Crystal record: Pt4TiSi3 (Pm)

This crystal was derived from Pt4GeSi3 (Pm; itself made from PtSi by substitution) by replacing Ge by Ti.

Method
PBEsol: plane-wave DFT (VASP), gave the structure
MACE-MPA-0: machine-learned potential, relaxed for itself

Computing times, on virtual CPUs of a shared server
Method | k-points | One run
PBEsol (VASP) | 7×11×7 | 3.3 min on 2 CPUs
revTPSS (VASP) | 7×11×7 | 2.7 min on 8 CPUs
MACE-MPA-0 | n/a | under 1 s on 1 CPU
One run is the wall time to compute the 8-atom cell from scratch, at fixed geometry with those k-points, plus any analysis of its bands, orbitals and charges, which differs between methods.

The density of states is a broadened average over interpolated bands, and can be 20% or more from the value at the Fermi level itself.

Structure
The crystal is monoclinic (Pm). Its primitive cell in fractional coordinates:
a, b, c = 5.848, 3.673, 5.747 Å; α, β, γ = 90°, 94.01°, 90°
Si 0.3458 0.5 0.9262
Si 0.1693 0 0.4008
Si 0.8358 0.5 0.5456
Ti 0.6897 0 0.135
Pt 0.4883 0 0.7212
Pt 0.4694 0.5 0.3446
Pt 0.9876 0 0.7748
Pt 0.0141 0.5 0.1518

Stability
At 0 K, MACE-MPA-0 finds a vibration that is very soft or unstable.

Properties
Formation energy (eV/atom): PBEsol gives −0.717, MACE-MPA-0 gives −0.681
Volume per atom (Å³): PBEsol gives 15.39, MACE-MPA-0 gives 15.81
Density of states at E_F (states/eV per atom): PBEsol gives 0.35

It has no band gap in PBEsol, and the states at the Fermi level are mainly Pt d and Ti d.